Crystal record: PdCoGaAl (P4mm)

This crystal was derived from PdNiGaAl (P4mm; itself made from NiAl by substitution) by replacing Ni by Co.

Method
Structure relaxed by PBEsol in the program VASP. Also run on that structure: LAK (VASP). Relaxed separately: the machine-learned potential SevenNet-l3i5.

Computing times, on virtual CPUs of a shared server
Method | k-points | One run
PBEsol (VASP) | 14×14×7 | 2.3 min on 1 CPU
LAK (VASP) | 14×14×7 | 11 min on 2 CPUs
SevenNet-l3i5 | n/a | under 1 s on 1 CPU
One run is the wall time to compute the 4-atom cell from scratch, at fixed geometry with those k-points, plus any analysis of its bands, orbitals and charges, which differs between methods.

The density of states is a broadened average over interpolated bands, and can be 20% or more from the value at the Fermi level itself. The Fermi velocity is from interpolated bands, which at times puts it 10 to 20% too low. Bulk PdCoGaAl was computed with parallel spins. At its relaxed geometry under PBEsol, the lower of two antiparallel starts ends within 15 meV per magnetic atom, so the true order is left open.

Structure
{"space_group": "P4mm (No. 99)", "abc_angstrom": [2.881, 2.881, 6.165], "angles": [90, 90, 90], "sites": [["Al", "1b", 0.5, 0.5, 0.7725], ["Co", "1a", 0, 0, 0], ["Ga", "1b", 0.5, 0.5, 0.2241], ["Pd", "1a", 0, 0, 0.5034]]}

Properties
Formation energy (eV/atom): PBEsol gives −0.600, SevenNet-l3i5 gives −0.600
Spin moment per atom (μB): PBEsol gives 0.12, LAK gives 0.26
Volume per atom (Å³): PBEsol gives 12.79, SevenNet-l3i5 gives 13.40
Bulk modulus (GPa): SevenNet-l3i5 gives 181
Density of states at E_F (states/eV per atom): PBEsol gives 0.46, LAK gives 0.30
Mean Fermi velocity (10⁵ m/s): PBEsol gives 5.2, LAK gives 7.1

It has no band gap in PBEsol.

Stability
At 0 K, SevenNet-l3i5 finds no imaginary vibration in a supercell of 16 atoms.